Orthorhombic Sc2Pd8Zn2In3Ga from first principles

This crystal was derived from ScPd4ZnGa2 (P4/mmm) by rearranging the Sc and Ga atoms into a pattern of space group Immm, then replacing 75% of the Ga by In in an ordered pattern.

Method
The geometry is from r2SCAN (VASP, 450 eV cutoff) under symmetry constraints. Values from PBEsol (Quantum ESPRESSO) and the machine-learned potential MACE-MPA-0 follow a separate relaxation.

Computing times, on virtual CPUs of a shared Intel Xeon server
Method | k-points | One run
r2SCAN (VASP) | 5×5×5 | not given
PBEsol (Quantum ESPRESSO) | 5×5×5 | 3.8 min on 16 CPUs
MACE-MPA-0 | n/a | under 1 s on 1 CPU
One run is the wall time to compute the 16-atom cell from scratch, at fixed geometry with those k-points, plus any analysis of its bands, orbitals and charges, which differs between methods.

The density of states is a broadened average over interpolated bands, and can be 20% or more from the value at the Fermi level itself.

Properties
Property | r2SCAN | PBEsol | MACE-MPA-0
Formation energy (eV/atom) | −0.689 | −0.683 | −0.655
Volume per atom (Å³) | 16.33 | 15.90 | 16.66
Bulk modulus (GPa) | n/a | n/a | 110
Density of states within 0.4 eV of E_F (states/eV per atom) | 0.37 | 0.39 | n/a

It has no band gap in r2SCAN.

Stability
At 0 K, MACE-MPA-0 finds no imaginary vibration in a supercell of 32 atoms. Its r2SCAN energy of mixing from ScPd4ZnGa2 and ScPd4ZnIn2 in the Immm structure is +6 meV/atom.

Structure
The crystal is orthorhombic (Immm). Its primitive cell in extended XYZ format, in Å:
16
Lattice="-4.3678 4.3678 0 -4.7029 -4.7029 0 4.5353 0.1676 6.3594" pbc="T T T"
Sc 0 0 0
Sc -2.351 -2.351 0
Ga -4.535 -0.168 0
Zn -2.351 -2.351 3.133
Zn -2.184 2.184 3.226
In 0 0 3.051
In -4.535 -0.168 3.308
In -2.184 2.184 0
Pd -4.58 -2.355 1.589
Pd -4.491 2.02 1.589
Pd 0.044 2.187 4.77
Pd -0.044 -2.187 4.77
Pd -6.723 -0.212 1.589
Pd -2.348 -0.123 1.589
Pd 2.187 0.044 4.77
Pd -2.187 -0.044 4.77